Relaxed structures: Mg3FeB8

In Mg3FeB8, one Mg atom in 6 (site 2 of 2) was replaced by Mn, Cu or Zn. All runs used one cell of 24 atoms, in which the atoms and the lattice relaxed.

Mn substituting for Mg (site 2 of 2) in Mg3FeB8 (Cmmm), 1 in 6, spin-polarized, relaxed in PBE (VASP):
{"group": "Amm2", "cell": {"a": 6.025, "b": 6.662, "c": 10.457}, "sites": [["B", "4d", 0, 0.2303, 0.5812], ["B", "4d", 0, 0.2422, 0.4187], ["B", "4e", 0.5, 0.2339, 0.5828], ["B", "4e", 0.5, 0.2387, 0.4172], ["B", "8f", 0.2528, 0.2499, 0.3342], ["B", "8f", 0.2536, 0.2343, 0.666], ["Fe", "4c", 0.2455, 0, 0.4971], ["Mg", "2a", 0, 0, 0.2479], ["Mg", "2a", 0, 0, 0.7544], ["Mg", "2b", 0.5, 0, 0.2473], ["Mg", "4c", 0.2514, 0, 0.0015], ["Mn", "2b", 0.5, 0, 0.7524]]}

Cu substituting for Mg (site 2 of 2) in Mg3FeB8 (Cmmm), 1 in 6, spin-polarized, relaxed in PBE (VASP):
{"group": "Amm2", "cell": {"a": 6.032, "b": 6.722, "c": 10.48}, "sites": [["B", "4d", 0, 0.2323, 0.5823], ["B", "4d", 0, 0.2393, 0.4189], ["B", "4e", 0.5, 0.2311, 0.4191], ["B", "4e", 0.5, 0.237, 0.5825], ["B", "8f", 0.2515, 0.2411, 0.3356], ["B", "8f", 0.2522, 0.2407, 0.6662], ["Cu", "2b", 0.5, 0, 0.7474], ["Fe", "4c", 0.2416, 0, 0.4983], ["Mg", "2a", 0, 0, 0.2463], ["Mg", "2a", 0, 0, 0.7546], ["Mg", "2b", 0.5, 0, 0.2462], ["Mg", "4c", 0.2526, 0, 0.9983]]}

Zn substituting for Mg (site 2 of 2) in Mg3FeB8 (Cmmm), 1 in 6, spin-polarized, relaxed in PBE (VASP):
{"group": "Amm2", "cell": {"a": 6.046, "b": 6.746, "c": 10.512}, "sites": [["B", "4d", 0, 0.2333, 0.5819], ["B", "4d", 0, 0.2387, 0.4189], ["B", "4e", 0.5, 0.2325, 0.4193], ["B", "4e", 0.5, 0.2382, 0.5819], ["B", "8f", 0.2508, 0.2415, 0.3354], ["B", "8f", 0.251, 0.2426, 0.6656], ["Fe", "4c", 0.2445, 0, 0.4981], ["Mg", "2a", 0, 0, 0.2468], ["Mg", "2a", 0, 0, 0.7539], ["Mg", "2b", 0.5, 0, 0.2466], ["Mg", "4c", 0.2509, 0, 0.9992], ["Zn", "2b", 0.5, 0, 0.7503]]}
